Relaxed structures: W2AuAl5

Biaxial strain was applied to W2AuAl5 in the (001) plane. Positive strain is tensile. The atoms and the rest of the lattice relaxed, so that the only stress is the imposed one.

W2AuAl5 (P4/mmm), +0.5% biaxial strain in the (001) plane, relaxed in PBE (GPAW):
{"group": "P4/mmm", "cell": {"a": 3.914, "c": 8.268}, "sites": [["Al", "1c", 0.5, 0.5, 0], ["Al", "4i", 0, 0.5, 0.2548], ["Au", "1b", 0, 0, 0.5], ["W", "1a", 0, 0, 0], ["W", "1d", 0.5, 0.5, 0.5]]}

W2AuAl5 (P4/mmm), +1% biaxial strain in the (001) plane, relaxed in PBE (GPAW):
{"group": "P4/mmm", "cell": {"a": 3.934, "c": 8.244}, "sites": [["Al", "1c", 0.5, 0.5, 0], ["Al", "4i", 0, 0.5, 0.2549], ["Au", "1b", 0, 0, 0.5], ["W", "1a", 0, 0, 0], ["W", "1d", 0.5, 0.5, 0.5]]}

W2AuAl5 (P4/mmm), +1.5% biaxial strain in the (001) plane, relaxed in PBE (GPAW):
{"group": "P4/mmm", "cell": {"a": 3.953, "c": 8.219}, "sites": [["Al", "1c", 0.5, 0.5, 0], ["Al", "4i", 0, 0.5, 0.255], ["Au", "1b", 0, 0, 0.5], ["W", "1a", 0, 0, 0], ["W", "1d", 0.5, 0.5, 0.5]]}

W2AuAl5 (P4/mmm), +1.5% biaxial strain in the (001) plane, other dimensions held, relaxed in PBE (GPAW):
{"group": "P4/mmm", "cell": {"a": 3.953, "c": 8.293}, "sites": [["Al", "1c", 0.5, 0.5, 0], ["Al", "4i", 0, 0.5, 0.2552], ["Au", "1b", 0, 0, 0.5], ["W", "1a", 0, 0, 0], ["W", "1d", 0.5, 0.5, 0.5]]}
